Relaxed structures: Fe

Films of Fe with (111) faces were cut to different thicknesses. Each has the bulk's composition, and bare surfaces. The in-plane lattice was held at the bulk's, and all atoms relaxed.

The (111) surface of Fe (Fm-3m), 15.7 Å film, relaxed in PBEsol (Quantum ESPRESSO) (doubtful):
8
Lattice="2.4073 0 0 -1.2037 2.0848 0 0 0 26.7589" pbc="T T F"
Fe 1.204 0.695 6.565
Fe 0 1.39 8.449
Fe 0 0 10.43
Fe 1.204 0.695 12.404
Fe 0 1.39 14.355
Fe 0 0 16.329
Fe 1.204 0.695 18.31
Fe 0 1.39 20.194

The (111) surface of Fe (Fm-3m), 21.6 Å film, relaxed in PBEsol (Quantum ESPRESSO) (doubtful):
11
Lattice="2.4073 0 0 -1.2037 2.0848 0 0 0 32.6556" pbc="T T F"
Fe 1.204 0.695 6.569
Fe 0 1.39 8.449
Fe 0 0 10.437
Fe 1.204 0.695 12.401
Fe 0 1.39 14.363
Fe 0 0 16.328
Fe 1.204 0.695 18.293
Fe 0 1.39 20.255
Fe 0 0 22.219
Fe 1.204 0.695 24.207
Fe 0 1.39 26.087
